Relaxed structures: Pd2Si

In Pd2Si, one Pd atom in 18 (4-fold site) was replaced by Sn, Sb or Bi. All runs used one cell of 27 atoms, in which the atoms and the lattice relaxed.

Pd2Si (P31m), relaxed in HSE12:
{"group": "P31m", "cell": {"a": 6.457, "c": 3.47}, "sites": [["Pd", "3c", 0, 0.3944, 0.9995], ["Pd", "3c", 0, 0.7357, 0.4996], ["Si", "1a", 0, 0, 0.9995], ["Si", "2b", "1/3", "2/3", 0.5015]]}

Sn substituting for Pd (4-fold site) in Pd2Si (P31m), 1 in 18, relaxed in r2SCAN:
27
Lattice="6.6475 0.0069 3.4202 -3.3122 5.7369 3.4073 -3.3297 -5.7535 3.4202" pbc="T T T"
Sn -0.898 1.556 1.593
Pd -0.815 -1.598 1.687
Pd 1.792 -0.093 1.687
Pd -2.527 0.047 3.293
Pd 1.223 2.212 3.293
Pd -1.971 3.415 3.265
Si -3.185 5.517 3.281
Pd -1.94 -3.509 3.499
Pd 1.349 -2.336 3.474
Si 0.116 -0.2 3.476
Pd 4.009 -0.074 3.499
Pd -4.826 0.097 5.037
Pd -0.862 1.493 5.022
Pd 2.329 4.228 5.037
Si -3.202 -1.631 5.098
Si -3.256 1.92 5.101
Si 3.013 1.957 5.098
Si -0.034 3.78 5.101
Si -0.009 -3.86 5.226
Si 3.348 -1.922 5.226
Pd -0.846 -1.534 5.221
Pd 1.751 -0.034 5.221
Pd 2.438 -4.222 5.32
Pd -2.592 0.21 6.839
Pd 1.114 2.35 6.839
Pd 1.302 -2.255 6.95
Si -0.066 0.115 6.876

Sn substituting for Pd (4-fold site) in Pd2Si (P31m), 1 in 18, relaxed in PBEsol:
27
Lattice="6.7131 -0.001 3.2724 -3.3601 5.8198 3.2761 -3.3556 -5.8142 3.2724" pbc="T T T"
Sn -0.939 1.626 1.493
Pd -0.826 -1.642 1.609
Pd 1.835 -0.106 1.609
Pd -2.522 0.043 3.138
Pd 1.224 2.206 3.138
Pd -2.018 3.496 3.129
Pd -1.937 -3.579 3.341
Pd 1.353 -2.343 3.338
Si 0.105 -0.181 3.313
Pd 4.068 -0.112 3.341
Pd -4.825 0.114 4.827
Pd -0.897 1.553 4.809
Pd 2.314 4.236 4.827
Si -3.24 -1.642 4.933
Si -3.296 1.964 4.894
Si 3.042 1.985 4.933
Si -0.053 3.836 4.894
Si -0.01 -3.892 5.015
Si 3.376 -1.938 5.015
Pd -0.885 -1.551 4.99
Pd 1.786 -0.009 4.99
Pd 2.448 -4.24 5.116
Pd 1.284 -2.224 6.639
Si -0.066 0.114 6.602
Pd -2.592 0.21 6.575
Pd 1.114 2.35 6.575
Si 0.125 -0.216 9.68

Sn substituting for Pd (4-fold site) in Pd2Si (P31m), 1 in 18, relaxed in HSE06:
27
Lattice="6.6768 0.0178 3.3638 -3.3191 5.7489 3.3545 -3.3539 -5.7734 3.3638" pbc="T T T"
Sn -0.899 1.558 1.564
Pd -0.82 -1.597 1.652
Pd 1.792 -0.088 1.652
Pd -2.54 0.051 3.238
Pd 1.226 2.226 3.238
Pd -1.973 3.418 3.213
Pd -1.967 -3.499 3.437
Pd 1.351 -2.341 3.421
Si 0.12 -0.208 3.425
Pd 4.014 -0.046 3.437
Pd -0.865 1.499 4.941
Si -3.213 -1.639 5.03
Pd -4.834 0.087 4.955
Si -3.274 1.924 5.024
Si 3.026 1.963 5.03
Si -0.03 3.798 5.024
Pd 2.341 4.23 4.955
Si -0.019 -3.867 5.138
Si 3.358 -1.917 5.138
Pd -0.859 -1.537 5.137
Pd 1.76 -0.024 5.137
Pd 2.448 -4.24 5.235
Pd -2.605 0.202 6.734
Pd 1.127 2.357 6.734
Pd 1.309 -2.267 6.831
Si -0.067 0.115 6.766
Si 0.14 -0.243 9.94

Sb substituting for Pd (4-fold site) in Pd2Si (P31m), 1 in 18, relaxed in r2SCAN:
27
Lattice="6.5625 -0.225 3.438 -3.4749 6.0188 3.4267 -3.0864 -5.7958 3.438" pbc="T T T"
Sb -1.051 1.821 1.553
Pd -0.736 -1.674 1.77
Pd 1.817 -0.2 1.77
Pd -2.138 3.702 3.333
Pd -2.461 -0.089 3.35
Pd 1.308 2.087 3.35
Si -3.371 5.838 3.401
Pd -1.513 -3.772 3.498
Pd 4.023 -0.576 3.498
Si 0.121 -0.209 3.497
Pd 1.417 -2.454 3.586
Pd -0.956 1.656 4.996
Si -3.302 2.115 5.105
Si -0.181 3.917 5.105
Pd -0.873 -1.528 5.241
Si -3.233 -1.439 5.201
Pd 1.76 -0.008 5.241
Si 2.863 2.081 5.201
Si 0.155 -3.939 5.273
Si 3.334 -2.104 5.273
Pd 2.558 -4.43 5.383
Pd 1.332 -2.307 6.808
Si -0.123 0.214 6.82
Pd -2.582 0.287 6.846
Pd 1.042 2.38 6.846
Pd -0.895 -1.445 8.42
Pd 1.699 0.052 8.42

Sb substituting for Pd (4-fold site) in Pd2Si (P31m), 1 in 18, relaxed in PBEsol:
27
Lattice="6.6891 -0.2436 3.1896 -3.5698 6.183 3.2104 -3.1336 -5.9147 3.1896" pbc="T T T"
Sb -1.065 1.845 1.548
Pd -0.74 -1.729 1.645
Pd 1.868 -0.223 1.645
Pd -2.41 -0.04 3.129
Pd 1.24 2.067 3.129
Pd -2.229 3.861 3.053
Si -3.478 6.024 3.138
Pd -1.709 -3.85 3.253
Pd 4.189 -0.445 3.253
Si 0.115 -0.199 3.325
Pd 1.417 -2.454 3.351
Pd -1.079 1.869 4.674
Si -3.306 -1.489 4.828
Si 2.943 2.119 4.828
Si -3.434 2.206 4.783
Si -0.194 4.077 4.783
Pd 2.577 -4.464 4.937
Si 0.146 -4.07 4.874
Si 3.452 -2.161 4.874
Pd -0.921 -1.669 4.897
Pd 1.906 -0.037 4.897
Si -0.138 0.239 6.284
Pd 1.373 -2.378 6.397
Pd -2.617 0.265 6.366
Pd 1.079 2.399 6.366
Pd -0.949 -1.518 7.806
Pd 1.789 0.063 7.806

Sb substituting for Pd (4-fold site) in Pd2Si (P31m), 1 in 18, relaxed in HSE06:
27
Lattice="6.6635 -0.2935 3.2327 -3.5992 6.2341 3.2514 -3.0775 -5.9175 3.2327" pbc="T T T"
Sb -1.088 1.885 1.576
Pd -0.717 -1.755 1.679
Pd 1.879 -0.256 1.679
Pd -2.419 -0.036 3.139
Pd 1.241 2.077 3.139
Pd -2.242 3.884 3.093
Si -3.498 6.059 3.216
Pd -1.644 -3.875 3.323
Pd 4.178 -0.514 3.323
Si 0.123 -0.213 3.326
Pd 1.445 -2.503 3.402
Pd -1.088 1.884 4.718
Si 0.186 -4.081 4.933
Si 3.441 -2.202 4.933
Si -3.285 -1.437 4.869
Si 2.887 2.127 4.869
Si -3.44 2.231 4.868
Si -0.212 4.095 4.868
Pd 2.61 -4.52 5.021
Pd -0.893 -1.608 4.955
Pd 1.839 -0.031 4.955
Pd -2.614 0.269 6.444
Si -0.158 0.273 6.38
Pd 1.074 2.398 6.444
Pd 1.394 -2.415 6.473
Pd -0.917 -1.494 7.917
Pd 1.752 0.048 7.917

Bi substituting for Pd (4-fold site) in Pd2Si (P31m), 1 in 18, relaxed in r2SCAN:
27
Lattice="6.5225 -0.2716 3.4693 -3.5158 6.0896 3.5056 -3.026 -5.7844 3.4693" pbc="T T T"
Pd -0.721 -1.629 1.746
Pd 1.771 -0.19 1.746
Bi -1.002 1.736 1.67
Pd -2.189 3.791 3.373
Pd -1.415 -3.745 3.488
Pd 3.951 -0.647 3.488
Pd -2.432 -0.197 3.455
Pd 1.386 2.007 3.455
Pd 1.421 -2.46 3.627
Si 0.166 -0.288 3.599
Pd -0.975 1.688 5.016
Si -3.303 2.234 5.154
Si -0.283 3.977 5.154
Pd 2.573 -4.457 5.431
Si 0.192 -3.94 5.351
Si 3.316 -2.136 5.351
Pd -0.876 -1.537 5.381
Si -3.245 -1.354 5.364
Pd 1.769 -0.01 5.381
Si 2.795 2.133 5.364
Pd 1.345 -2.33 6.916
Si -0.157 0.272 6.888
Pd -2.599 0.421 6.92
Pd 0.935 2.461 6.92
Pd -0.94 -1.398 8.468
Pd 1.681 0.115 8.468
Si 0.09 -0.156 10.317

Bi substituting for Pd (4-fold site) in Pd2Si (P31m), 1 in 18, relaxed in PBEsol:
27
Lattice="6.5744 -0.1969 3.3687 -3.4775 6.0232 3.4053 -3.1167 -5.792 3.3687" pbc="T T T"
Bi -0.971 1.682 1.607
Pd -0.735 -1.614 1.68
Pd 1.765 -0.17 1.68
Pd -2.156 3.734 3.241
Pd -1.526 -3.707 3.375
Pd 3.973 -0.532 3.375
Pd -2.434 -0.147 3.363
Pd 1.344 2.035 3.363
Pd 1.409 -2.441 3.502
Si 0.159 -0.275 3.516
Pd -0.978 1.694 4.887
Si -3.32 2.174 4.977
Si -0.223 3.962 4.977
Si 0.136 -3.948 5.226
Si 3.351 -2.092 5.226
Pd -0.889 -1.578 5.227
Si -3.253 -1.42 5.219
Pd 1.811 -0.019 5.227
Si 2.856 2.107 5.219
Pd 2.535 -4.39 5.274
Si -0.153 0.265 6.692
Pd -2.618 0.408 6.737
Pd 0.956 2.471 6.737
Pd 1.326 -2.297 6.771
Pd -0.974 -1.429 8.221
Pd 1.724 0.129 8.221
Si 0.094 -0.163 9.983

Bi substituting for Pd (4-fold site) in Pd2Si (P31m), 1 in 18, relaxed in HSE12:
27
Lattice="6.5775 -0.2014 3.3951 -3.4782 6.0245 3.4224 -3.1144 -5.797 3.3951" pbc="T T T"
Bi -0.977 1.693 1.605
Pd -0.734 -1.623 1.69
Pd 1.772 -0.176 1.69
Pd -2.141 3.708 3.268
Pd -1.502 -3.691 3.424
Pd 3.948 -0.545 3.424
Pd -2.476 -0.148 3.354
Pd 1.366 2.071 3.354
Pd 1.419 -2.457 3.536
Si 0.169 -0.292 3.503
Pd -0.962 1.666 4.916
Si -3.308 2.162 5.044
Si -0.218 3.946 5.044
Pd -0.882 -1.517 5.244
Si -3.239 -1.404 5.232
Pd 1.755 0.005 5.244
Si 2.835 2.103 5.232
Pd 2.551 -4.419 5.326
Si 0.151 -3.935 5.254
Si 3.332 -2.098 5.254
Pd 1.331 -2.305 6.791
Si -0.151 0.262 6.766
Pd -2.61 0.38 6.782
Pd 0.976 2.45 6.782
Pd -0.961 -1.429 8.31
Pd 1.718 0.118 8.31
Si 0.113 -0.196 10.07

Bi substituting for Pd (4-fold site) in Pd2Si (P31m), 1 in 18, relaxed in HSE06:
27
Lattice="6.5781 -0.2131 3.4037 -3.4904 6.0455 3.4344 -3.1045 -5.8034 3.4037" pbc="T T T"
Bi -0.981 1.699 1.615
Pd -0.732 -1.626 1.696
Pd 1.774 -0.179 1.696
Pd -2.153 3.729 3.278
Pd -1.492 -3.706 3.431
Pd 3.955 -0.561 3.431
Pd -2.468 -0.155 3.367
Pd 1.369 2.06 3.367
Pd 1.421 -2.461 3.549
Si 0.169 -0.292 3.518
Pd -0.969 1.678 4.927
Si -3.314 2.18 5.056
Si -0.231 3.96 5.056
Si -3.245 -1.397 5.25
Si 2.833 2.112 5.25
Pd 2.557 -4.429 5.339
Si 0.158 -3.944 5.267
Si 3.336 -2.108 5.267
Pd -0.883 -1.525 5.265
Pd 1.762 0.003 5.265
Pd 1.335 -2.313 6.811
Si -0.155 0.268 6.778
Pd -2.612 0.391 6.799
Pd 0.968 2.458 6.799
Pd -0.963 -1.426 8.326
Pd 1.716 0.121 8.326
Si 0.109 -0.189 10.099
